Computed properties of K3CuO2 (Ibam)

K3CuO2 was derived from Na3AgO2 (Ibam) by replacing Na by K, then replacing Ag by Cu.

HSE06: hybrid DFT (our DFT code), gave the structure
r2SCAN: meta-GGA DFT (our DFT code), relaxed for itself
SevenNet-l3i5: machine-learned potential, relaxed for itself
r2SCAN+D3(BJ): meta-GGA DFT (our DFT code), relaxed for itself

Computing times, on virtual CPUs of a shared AMD EPYC server
Method | k-points | One run
HSE06 (our DFT code) | 4×4×4 | 70 s on 2 CPUs
r2SCAN (our DFT code) | 6×6×6 | 97 s on 1 CPU
r2SCAN+D3(BJ) (our DFT code) | 6×6×6 | 53 s on 1 CPU
revM11 (VASP) | 3×3×3 | not given
SevenNet-l3i5 | n/a | under 1 s on 1 CPU
One run is the wall time to compute the 12-atom cell from scratch, at fixed geometry with those k-points, plus any analysis of its bands, orbitals and charges, which differs between methods. Semilocal runs correct the energies, forces and stresses of HSE06 (our DFT code) for a coarse k-mesh, and a single run's time leaves them out.

A machine-learned potential finds that this structure, once disturbed, distorts and gains at least 62 meV per atom.

Orthorhombic, Ibam (No. 72), with a = 5.955 Å, b = 11.571 Å, c = 7.082 Å
O 8j (0.221, 0.3880, 0)
K 4a (0, 0, 1/4), 8g (0, 0.2727, 1/4)
Cu 4d (0, 1/2, 0)

At 0 K, HSE06 finds a vibration that is very soft or unstable, though r2SCAN finds no imaginary vibration at the zone centre.

Property | Method and value
Band gap (eV) | HSE06 gives 2.96, r2SCAN gives 1.87, r2SCAN+D3(BJ) gives 1.98
Formation energy (eV/atom) | HSE06 gives −0.968, r2SCAN gives −1.104, SevenNet-l3i5 gives −0.994, r2SCAN+D3(BJ) gives −1.140
Volume per atom (Å³) | HSE06 gives 20.33, r2SCAN gives 19.77, SevenNet-l3i5 gives 20.75, r2SCAN+D3(BJ) gives 19.18
Mean static permittivity | r2SCAN+D3(BJ) gives 10.1
Harmonic-mean electron mass (m_e) | r2SCAN gives 0.776, r2SCAN+D3(BJ) gives 0.804
Long-wavelength refractive index | r2SCAN+D3(BJ) gives 1.83

In HSE06 the gap is direct. revM11 typically makes a semiconductor's gap 4.3 eV too wide. The hybrid revM11 in the program VASP disagrees on the band gap, giving 7.92 eV.